Relaxed structures: InBPAs

The P and As atoms of InBPAs were arranged in different patterns on the sites that they share. All patterns used one cell of 16 atoms with 8 of these sites, and the atoms and the lattice relaxed.

InBPAs (Pm), relaxed in LDA (CP2K):
{"group": "Pm", "cell": {"a": 6.677, "b": 3.616, "c": 6.683, "beta": 114.29}, "sites": [["As", "1a", 0.1558, 0, 0.347], ["As", "1b", 0.5967, 0.5, 0.4029], ["B", "1a", 0.507, 0, 0.5107], ["B", "1a", 0.9929, 0, 0.9893], ["In", "1b", 0.0042, 0.5, 0.5098], ["In", "1b", 0.4957, 0.5, 0.9908], ["P", "1a", 0.6546, 0, 0.8429], ["P", "1b", 0.0931, 0.5, 0.9065]]}

InBPAs (P2221), relaxed in PBEsol (VASP):
{"group": "P222_1", "cell": {"a": 5.158, "b": 5.652, "c": 5.142}, "sites": [["As", "2d", 0.5, 0.3062, 0.25], ["B", "2b", 0.2355, 0.5, 0.5], ["In", "2a", 0.238, 0, 0], ["P", "2c", 0, 0.314, 0.75]]}

InBPAs (P2221), relaxed in LDA (CP2K):
{"group": "P222_1", "cell": {"a": 5.127, "b": 5.61, "c": 5.109}, "sites": [["As", "2d", 0.5, 0.3068, 0.25], ["B", "2b", 0.2351, 0.5, 0.5], ["In", "2a", 0.2388, 0, 0], ["P", "2c", 0, 0.3135, 0.75]]}

InBPAs (Ima2), relaxed in LDA (CP2K):
{"group": "Ima2", "cell": {"a": 7.238, "b": 7.242, "c": 11.219}, "sites": [["As", "4a", 0, 0, 0.3477], ["As", "4b", 0.25, 0.2475, 0.1541], ["B", "4b", 0.25, 0.5065, 0.2525], ["B", "4b", 0.25, 0.5084, 0.7489], ["In", "8c", 0.0056, 0.7432, 0.5007], ["P", "4a", 0, 0, 0.8441], ["P", "4b", 0.25, 0.7499, 0.6574]]}

InBPAs (Pmm2), relaxed in PBEsol (VASP):
{"group": "Pmm2", "cell": {"a": 3.583, "b": 3.691, "c": 5.662}, "sites": [["As", "1b", 0, 0.5, 0.8101], ["B", "1a", 0, 0, 0.0078], ["In", "1d", 0.5, 0.5, 0.4859], ["P", "1c", 0.5, 0, 0.1899]]}

InBPAs (Pmm2), relaxed in LDA (CP2K):
{"group": "Pmm2", "cell": {"a": 3.559, "b": 3.667, "c": 5.623}, "sites": [["As", "1a", 0, 0, 0.8101], ["B", "1b", 0, 0.5, 0.0078], ["In", "1c", 0.5, 0, 0.4861], ["P", "1d", 0.5, 0.5, 0.1897]]}
